Relaxed structures: BiSeI

In BiSeI, one I atom in 8 was replaced by S, Br or Te. All runs used one cell of 24 atoms, in which the atoms and the lattice relaxed.

S substituting for I in BiSeI (P21/m), 1 in 8, relaxed in r2SCAN+D3(BJ):
24
Lattice="-7.0184 0 -6.85 7.8092 0 -6.6515 0.3954 -8.3539 -6.7507" pbc="T T T"
Se 1.707 -7.32 -18.571
I 3.863 -7.273 -15.394
Se 0.3 -5.221 -15.154
Bi 6.62 -7.29 -13.59
Bi -1.007 -7.169 -13.529
Bi -1.007 -3.273 -13.529
Bi 2.429 -5.221 -13.34
S -2.247 -5.221 -12.082
Se 1.219 -7.266 -11.793
Se 1.219 -3.176 -11.793
I -2.246 -1.066 -11.594
I 5.167 -5.221 -11.508
I -3.946 -3.169 -8.743
I 3.417 -7.331 -8.631
I 3.417 -3.111 -8.631
Se -0.034 -5.221 -8.429
Se -0.079 -1.056 -8.408
Bi -1.189 -3.152 -6.938
Bi -5.418 -1.095 -6.69
Bi 1.996 -0.993 -6.59
Bi 2.25 -5.221 -6.519
Se 0.916 -3.122 -5.069
I -2.641 -1.023 -4.844
Se -0.474 -1.032 -1.657

S substituting for I in BiSeI (P21/m), 1 in 8, relaxed in rVV10:
24
Lattice="-7.1658 0 -6.6426 7.9439 0 -6.4201 0.3891 -8.5142 -6.5313" pbc="T T T"
Se 1.654 -7.463 -17.867
I 3.895 -7.393 -14.951
Se 0.309 -5.321 -14.752
Bi 6.731 -7.43 -13.217
Bi -1.049 -7.303 -13.107
Bi -1.049 -3.34 -13.107
Bi 2.44 -5.321 -12.843
S -2.33 -5.321 -11.617
Se 1.184 -7.41 -11.281
Se 1.184 -3.233 -11.281
I -2.3 -1.051 -11.185
I 5.281 -5.321 -11.094
I -4.049 -3.249 -8.531
I 3.459 -7.479 -8.388
I 3.459 -3.164 -8.388
Se -0.003 -5.321 -8.297
Se -0.064 -1.038 -8.244
Bi -1.213 -3.212 -6.797
Bi -5.546 -1.124 -6.436
Bi 2.009 -1.004 -6.325
Bi 2.27 -5.321 -6.247
Se 0.875 -3.18 -4.805
I -2.689 -1.077 -4.653
Se -0.453 -1.091 -1.713

Br substituting for I in BiSeI (P21/m), 1 in 8, relaxed in r2SCAN+D3(BJ):
24
Lattice="-7.1285 0 -6.8829 7.8769 0 -6.6233 0.3742 -8.4266 -6.7531" pbc="T T T"
Se 1.612 -7.396 -18.585
I 3.864 -7.35 -15.367
Se 0.266 -5.267 -15.169
Bi -0.92 -7.352 -13.631
Bi -0.92 -3.181 -13.631
Bi 6.599 -7.382 -13.518
Bi 2.408 -5.267 -13.36
Br -2.323 -5.267 -11.858
Se 1.228 -7.359 -11.827
Se 1.228 -3.174 -11.827
I -2.353 -1.061 -11.652
I 5.172 -5.267 -11.524
I -4.013 -3.183 -8.744
I 3.447 -7.375 -8.588
I 3.447 -3.159 -8.588
Se -0.078 -5.267 -8.395
Se -0.131 -1.022 -8.408
Bi -1.278 -3.151 -6.895
Bi -5.481 -1.072 -6.732
Bi 2.044 -5.267 -6.577
Bi 2.021 -1.035 -6.603
Se 0.864 -3.137 -5.079
I -2.727 -1.046 -4.899
Se -0.505 -1.085 -1.654

Br substituting for I in BiSeI (P21/m), 1 in 8, relaxed in rVV10:
24
Lattice="-7.2839 0 -6.7071 8.0056 0 -6.4095 0.3609 -8.5552 -6.5583" pbc="T T T"
Se 1.544 -7.509 -17.945
I 3.892 -7.45 -14.965
Se 0.264 -5.347 -14.831
Bi -0.975 -7.463 -13.279
Bi -0.975 -3.231 -13.279
Bi 6.694 -7.492 -13.169
Bi 2.404 -5.347 -12.916
Br -2.42 -5.347 -11.47
Se 1.173 -7.473 -11.369
Se 1.173 -3.221 -11.369
I -2.433 -1.067 -11.287
I 5.241 -5.347 -11.14
I -4.114 -3.244 -8.555
I 3.492 -7.489 -8.37
I 3.492 -3.205 -8.37
Se -0.055 -5.347 -8.27
Se -0.119 -1.027 -8.275
Bi -1.312 -3.202 -6.76
Bi -5.614 -1.092 -6.511
Bi 2.031 -1.047 -6.362
Bi 2.059 -5.347 -6.332
Se 0.823 -3.185 -4.828
I -2.794 -1.072 -4.729
Se -0.48 -1.112 -1.717

Te substituting for I in BiSeI (P21/m), 1 in 8, spin-polarized, relaxed in r2SCAN+D3(BJ):
24
Lattice="-7.0356 0 -6.749 7.9114 0 -6.6497 0.4379 -8.4388 -6.6993" pbc="T T T"
Se 1.817 -7.359 -18.455
I 3.921 -7.38 -15.296
Se 0.354 -5.274 -15.035
Bi 6.73 -7.369 -13.553
Bi -0.865 -7.303 -13.445
Bi -0.865 -3.246 -13.445
Bi 2.507 -5.274 -13.251
Se 1.342 -7.372 -11.718
Se 1.342 -3.177 -11.718
Te -2.178 -5.274 -11.507
I 5.295 -5.274 -11.498
I -2.153 -1.018 -11.532
I 3.495 -7.384 -8.58
I -3.99 -3.169 -8.646
I 3.495 -3.164 -8.58
Se 0.022 -5.274 -8.428
Se -0.051 -1.057 -8.361
Bi -1.181 -3.179 -6.903
Bi -5.417 -1.074 -6.631
Bi 2.057 -1.036 -6.581
Bi 2.226 -5.274 -6.464
Se 0.941 -3.19 -5.056
I -2.59 -1.092 -4.833
Se -0.489 -1.052 -1.661

Te substituting for I in BiSeI (P21/m), 1 in 8, spin-polarized, relaxed in rVV10:
24
Lattice="-7.1983 0 -6.5489 8.0833 0 -6.4411 0.4425 -8.5922 -6.495" pbc="T T T"
Se 1.782 -7.49 -17.797
I 3.985 -7.52 -14.879
Se 0.391 -5.37 -14.666
Bi 6.867 -7.511 -13.207
Bi -0.871 -7.438 -13.06
Bi -0.871 -3.303 -13.06
Bi 2.55 -5.37 -12.79
Se 1.347 -7.511 -11.245
Se 1.347 -3.23 -11.245
I -2.213 -1.02 -11.151
Te -2.204 -5.37 -11.065
I 5.423 -5.37 -11.115
I -4.098 -3.22 -8.438
I 3.576 -7.51 -8.346
Se 0.007 -5.37 -8.331
I 3.576 -3.23 -8.346
Se -0.017 -1.07 -8.211
Bi -1.216 -3.23 -6.765
Bi -5.552 -1.085 -6.386
Bi 2.089 -1.063 -6.332
Bi 2.251 -5.37 -6.207
Se 0.897 -3.251 -4.807
I -2.656 -1.128 -4.656
Se -0.46 -1.078 -1.716
